Relaxed structures: Ga4TeSe2S

In Ga4TeSe2S, one S atom in 4 was replaced by N, P or Br. All runs used one cell of 32 atoms, in which the atoms and the lattice relaxed.

N substituting for S in Ga4TeSe2S (P3m1), 1 in 4, spin-polarized, relaxed in PBE+D3(BJ) (VASP):
{"group": "P3m1", "cell": {"a": 7.533, "c": 15.783}, "sites": [["Ga", "1a", 0, 0, 0.6642], ["Ga", "1a", 0, 0, 0.8192], ["Ga", "1b", "1/3", "2/3", 0.1905], ["Ga", "1b", "1/3", "2/3", 0.3453], ["Ga", "3d", 0.2889, 0.1444, 0.348], ["Ga", "3d", 0.3286, 0.1643, 0.192], ["Ga", "3d", 0.5002, 0.0004, 0.6638], ["Ga", "3d", 0.5002, 0.0005, 0.8189], ["N", "1a", 0, 0, 0.383], ["S", "3d", 0, 0.5, 0.4012], ["Se", "1b", "1/3", "2/3", 0.5905], ["Se", "1b", "1/3", "2/3", 0.8938], ["Se", "3d", 0.3323, 0.1662, 0.5896], ["Se", "3d", 0.3335, 0.1667, 0.8942], ["Te", "1a", 0, 0, 0.0941], ["Te", "3d", 0.5009, 0.0019, 0.0988]]}

P substituting for S in Ga4TeSe2S (P3m1), 1 in 4, spin-polarized, relaxed in PBE+D3(BJ) (VASP):
{"group": "P3m1", "cell": {"a": 7.605, "c": 15.875}, "sites": [["Ga", "1a", 0, 0, 0.6651], ["Ga", "1a", 0, 0, 0.8193], ["Ga", "1b", "1/3", "2/3", 0.1862], ["Ga", "1b", "1/3", "2/3", 0.3405], ["Ga", "3d", 0, 0.5, 0.8197], ["Ga", "3d", 0.3192, 0.1596, 0.3438], ["Ga", "3d", 0.3352, 0.1676, 0.1891], ["Ga", "3d", 0.5001, 0.0003, 0.6654], ["P", "1a", 0, 0, 0.411], ["S", "3d", 0.5003, 0.0005, 0.3987], ["Se", "1b", "1/3", "2/3", 0.5928], ["Se", "1b", "1/3", "2/3", 0.8934], ["Se", "3d", 0.3331, 0.1666, 0.8932], ["Se", "3d", 0.3333, 0.1666, 0.5927], ["Te", "1a", 0, 0, 0.0972], ["Te", "3d", 0.5005, 0.001, 0.0956]]}

Br substituting for S in Ga4TeSe2S (P3m1), 1 in 4, spin-polarized, relaxed in PBE+D3(BJ) (VASP):
{"group": "P3m1", "cell": {"a": 7.7, "c": 15.912}, "sites": [["Br", "1a", 0, 0, 0.3986], ["Ga", "1a", 0, 0, 0.6687], ["Ga", "1a", 0, 0, 0.8226], ["Ga", "1b", "1/3", "2/3", 0.1858], ["Ga", "1b", "1/3", "2/3", 0.3409], ["Ga", "3d", 0, 0.5, 0.8221], ["Ga", "3d", 0.0001, 0.5001, 0.668], ["Ga", "3d", 0.3416, 0.1708, 0.1824], ["Ga", "3d", 0.3782, 0.1891, 0.3344], ["S", "3d", 0.5006, 0.0012, 0.4045], ["Se", "1b", "1/3", "2/3", 0.5959], ["Se", "1b", "1/3", "2/3", 0.8941], ["Se", "3d", 0.3327, 0.1663, 0.5966], ["Se", "3d", 0.3332, 0.1666, 0.8945], ["Te", "1a", 0, 0, 0.1019], ["Te", "3d", 0.0042, 0.5021, 0.0947]]}
